Relaxed structures: Mg2Au4CuSn

One point defect at a time was put into Mg2Au4CuSn: Mg vacancy; Mg-on-Sn antisite; Au vacancy (14-fold site). The perfect cell has 32 atoms. Its lattice was held, and the atoms relaxed.

Mg2Au4CuSn (R-3m), relaxed in PBEsol:
{"group": "R-3m", "cell": {"a": 4.559, "c": 22.957}, "sites": [["Au", "6c", 0, 0, 0.1162], ["Au", "6c", 0, 0, 0.3693], ["Cu", "3a", 0, 0, 0], ["Mg", "6c", 0, 0, 0.2528], ["Sn", "3b", 0, 0, 0.5]]}

Mg2Au4CuSn (R-3m), relaxed in r2SCAN+SOC:
{"group": "R-3m", "cell": {"a": 4.566, "c": 23.154}, "sites": [["Au", "6c", 0, 0, 0.1155], ["Au", "6c", 0, 0, 0.3688], ["Cu", "3a", 0, 0, 0], ["Mg", "6c", 0, 0, 0.253], ["Sn", "3b", 0, 0, 0.5]]}

A neutral Mg vacancy in Mg2Au4CuSn (R-3m), 32-atom cell, relaxed in r2SCAN:
{"group": "R3m", "cell": {"a": 9.158, "c": 23.208}, "sites": [["Au", "3a", 0, 0, 0.1334], ["Au", "3a", 0, 0, 0.3727], ["Au", "3a", 0, 0, 0.6641], ["Au", "3a", 0, 0, 0.9023], ["Au", "9b", 0.004, 0.502, 0.8734], ["Au", "9b", 0.0115, 0.5057, 0.632], ["Au", "9b", 0.1689, 0.3379, 0.7033], ["Au", "9b", 0.1853, 0.3705, 0.4342], ["Cu", "3a", 0, 0, 0.0174], ["Cu", "9b", 0.011, 0.5055, 0.989], ["Mg", "3a", 0, 0, 0.2557], ["Mg", "9b", 0.0044, 0.5022, 0.7494], ["Mg", "9b", 0.0376, 0.5188, 0.2554], ["Sn", "3a", 0, 0, 0.4944], ["Sn", "9b", 0.0297, 0.5148, 0.5011]]}

A neutral Mg vacancy in Mg2Au4CuSn (R-3m), 32-atom cell, relaxed in PBEsol:
{"group": "R3m", "cell": {"a": 9.118, "c": 22.957}, "sites": [["Au", "3a", 0, 0, 0.1282], ["Au", "3a", 0, 0, 0.3668], ["Au", "3a", 0, 0, 0.5976], ["Au", "3a", 0, 0, 0.8354], ["Au", "9b", 0.0012, 0.5006, 0.1291], ["Au", "9b", 0.0219, 0.5109, 0.3971], ["Au", "9b", 0.171, 0.342, 0.9598], ["Au", "9b", 0.1726, 0.3453, 0.2026], ["Cu", "3a", 0, 0, 0.4828], ["Cu", "9b", 0.1715, 0.343, 0.8437], ["Mg", "3a", 0, 0, 0.2444], ["Mg", "9b", 0.1704, 0.3408, 0.0849], ["Mg", "9b", 0.1855, 0.3711, 0.5784], ["Sn", "3a", 0, 0, 0.0055], ["Sn", "9b", 0.1833, 0.3665, 0.3332]]}

A neutral Mg vacancy in Mg2Au4CuSn (R-3m), 32-atom cell, relaxed in r2SCAN+SOC:
{"group": "R3m", "cell": {"a": 9.133, "c": 23.154}, "sites": [["Au", "3a", 0, 0, 0.0972], ["Au", "3a", 0, 0, 0.3351], ["Au", "3a", 0, 0, 0.6269], ["Au", "3a", 0, 0, 0.8661], ["Au", "9b", 0.005, 0.5025, 0.6303], ["Au", "9b", 0.0433, 0.5217, 0.9001], ["Au", "9b", 0.1689, 0.3378, 0.4604], ["Au", "9b", 0.1732, 0.3465, 0.701], ["Cu", "3a", 0, 0, 0.982], ["Cu", "9b", 0.1726, 0.3451, 0.3448], ["Mg", "3a", 0, 0, 0.744], ["Mg", "9b", 0.1683, 0.3366, 0.5835], ["Mg", "9b", 0.1859, 0.3717, 0.0782], ["Sn", "3a", 0, 0, 0.5054], ["Sn", "9b", 0.1817, 0.3633, 0.8319]]}

A neutral Mg-on-Sn antisite in Mg2Au4CuSn (R-3m), 32-atom cell, relaxed in r2SCAN:
{"group": "R-3m", "cell": {"a": 9.158, "c": 23.208}, "sites": [["Au", "6c", 0, 0, 0.1248], ["Au", "6c", 0, 0, 0.3826], ["Au", "18h", 0.0018, 0.5009, 0.8681], ["Au", "18h", 0.0071, 0.5036, 0.6168], ["Cu", "3b", 0, 0, 0.5], ["Cu", "9d", 0, 0.5, 0.5], ["Mg", "3a", 0, 0, 0], ["Mg", "6c", 0, 0, 0.2443], ["Mg", "18h", 0.0015, 0.5008, 0.2479], ["Sn", "9e", 0, 0.5, 0]]}

A neutral Mg-on-Sn antisite in Mg2Au4CuSn (R-3m), 32-atom cell, relaxed in PBEsol:
{"group": "R-3m", "cell": {"a": 9.118, "c": 22.957}, "sites": [["Au", "6c", 0, 0, 0.1256], ["Au", "6c", 0, 0, 0.3824], ["Au", "18h", 0.0013, 0.5006, 0.8689], ["Au", "18h", 0.0069, 0.5034, 0.6173], ["Cu", "3b", 0, 0, 0.5], ["Cu", "9d", 0, 0.5, 0.5], ["Mg", "3a", 0, 0, 0], ["Mg", "6c", 0, 0, 0.2452], ["Mg", "18h", 0.0009, 0.5004, 0.2478], ["Sn", "9e", 0, 0.5, 0]]}

A neutral Mg-on-Sn antisite in Mg2Au4CuSn (R-3m), 32-atom cell, relaxed in r2SCAN+SOC:
{"group": "R-3m", "cell": {"a": 9.133, "c": 23.154}, "sites": [["Au", "6c", 0, 0, 0.1243], ["Au", "6c", 0, 0, 0.3829], ["Au", "18h", 0.0012, 0.5006, 0.8681], ["Au", "18h", 0.0064, 0.5032, 0.6168], ["Cu", "3b", 0, 0, 0.5], ["Cu", "9d", 0, 0.5, 0.5], ["Mg", "3a", 0, 0, 0], ["Mg", "6c", 0, 0, 0.2438], ["Mg", "18h", 0.0012, 0.5006, 0.248], ["Sn", "9e", 0, 0.5, 0]]}

A neutral Au vacancy (14-fold site) in Mg2Au4CuSn (R-3m), 32-atom cell, relaxed in r2SCAN:
{"group": "R3m", "cell": {"a": 9.158, "c": 23.208}, "sites": [["Au", "3a", 0, 0, 0.4041], ["Au", "3a", 0, 0, 0.6354], ["Au", "3a", 0, 0, 0.8776], ["Au", "9b", 0.0022, 0.5011, 0.3784], ["Au", "9b", 0.0088, 0.5044, 0.1344], ["Au", "9b", 0.1677, 0.3353, 0.2022], ["Au", "9b", 0.1806, 0.3612, 0.9383], ["Cu", "3a", 0, 0, 0.5195], ["Cu", "9b", 0.0115, 0.5057, 0.4929], ["Mg", "3a", 0, 0, 0.2064], ["Mg", "3a", 0, 0, 0.7593], ["Mg", "9b", 0.008, 0.504, 0.252], ["Mg", "9b", 0.0251, 0.5126, 0.755], ["Sn", "3a", 0, 0, 0.9991], ["Sn", "9b", 0.0256, 0.5128, 0.003]]}

A neutral Au vacancy (14-fold site) in Mg2Au4CuSn (R-3m), 32-atom cell, relaxed in PBEsol:
{"group": "R3m", "cell": {"a": 9.118, "c": 22.957}, "sites": [["Au", "3a", 0, 0, 0.1233], ["Au", "3a", 0, 0, 0.3645], ["Au", "3a", 0, 0, 0.5959], ["Au", "9b", 0.0032, 0.5016, 0.1298], ["Au", "9b", 0.0226, 0.5113, 0.3941], ["Au", "9b", 0.1697, 0.3394, 0.9554], ["Au", "9b", 0.1719, 0.3437, 0.1998], ["Cu", "3a", 0, 0, 0.481], ["Cu", "9b", 0.1726, 0.3451, 0.8403], ["Mg", "3a", 0, 0, 0.2408], ["Mg", "3a", 0, 0, 0.794], ["Mg", "9b", 0.1705, 0.341, 0.0818], ["Mg", "9b", 0.1807, 0.3614, 0.5781], ["Sn", "3a", 0, 0, 0.0011], ["Sn", "9b", 0.1807, 0.3615, 0.3307]]}

A neutral Au vacancy (14-fold site) in Mg2Au4CuSn (R-3m), 32-atom cell, relaxed in r2SCAN+SOC:
{"group": "R3m", "cell": {"a": 9.133, "c": 23.154}, "sites": [["Au", "3a", 0, 0, 0.1219], ["Au", "3a", 0, 0, 0.3636], ["Au", "3a", 0, 0, 0.5953], ["Au", "9b", 0.0022, 0.5011, 0.1311], ["Au", "9b", 0.0306, 0.5153, 0.396], ["Au", "9b", 0.1682, 0.3364, 0.9553], ["Au", "9b", 0.172, 0.344, 0.1984], ["Cu", "3a", 0, 0, 0.4798], ["Cu", "9b", 0.173, 0.346, 0.841], ["Mg", "3a", 0, 0, 0.2402], ["Mg", "3a", 0, 0, 0.7953], ["Mg", "9b", 0.1705, 0.341, 0.0809], ["Mg", "9b", 0.1795, 0.3591, 0.5784], ["Sn", "3a", 0, 0, 0.0006], ["Sn", "9b", 0.1803, 0.3607, 0.3302]]}
